Relaxed structures: MnPt5

In MnPt5, every Mn atom was replaced by Fe or Re. Each began in the structure of MnPt5, and the atoms and the lattice relaxed within its symmetry.

MnPt5 (Cmmm), spin-polarized, relaxed in SOGGA (VASP):
{"group": "Cmmm", "cell": {"a": 3.864, "b": 11.625, "c": 3.877}, "sites": [["Mn", "2a", 0, 0, 0], ["Pt", "2c", 0, 0.5, 0.5], ["Pt", "4i", 0, 0.3393, 0], ["Pt", "4j", 0, 0.166, 0.5]]}

FePt5 (Cmmm), spin-polarized, relaxed in SOGGA (VASP):
{"group": "Cmmm", "cell": {"a": 3.848, "b": 11.567, "c": 3.877}, "sites": [["Fe", "2a", 0, 0, 0], ["Pt", "2c", 0, 0.5, 0.5], ["Pt", "4i", 0, 0.3397, 0], ["Pt", "4j", 0, 0.1645, 0.5]]}

RePt5 (Cmmm), relaxed in PBEsol (our DFT code):
{"group": "Cmmm", "cell": {"a": 3.883, "b": 11.789, "c": 3.907}, "sites": [["Pt", "2c", 0, 0.5, 0.5], ["Pt", "4i", 0, 0.34, 0], ["Pt", "4j", 0, 0.1634, 0.5], ["Re", "2a", 0, 0, 0]]}

RePt5 (Cmmm), relaxed in SOGGA (VASP):
{"group": "Cmmm", "cell": {"a": 3.867, "b": 11.738, "c": 3.89}, "sites": [["Pt", "2c", 0, 0.5, 0.5], ["Pt", "4i", 0, 0.3396, 0], ["Pt", "4j", 0, 0.1636, 0.5], ["Re", "2a", 0, 0, 0]]}

RePt5 (Cmmm), relaxed in HSE06 (our DFT code):
{"group": "Cmmm", "cell": {"a": 3.877, "b": 11.867, "c": 3.905}, "sites": [["Pt", "2c", 0, 0.5, 0.5], ["Pt", "4i", 0, 0.3412, 0], ["Pt", "4j", 0, 0.1631, 0.5], ["Re", "2a", 0, 0, 0]]}
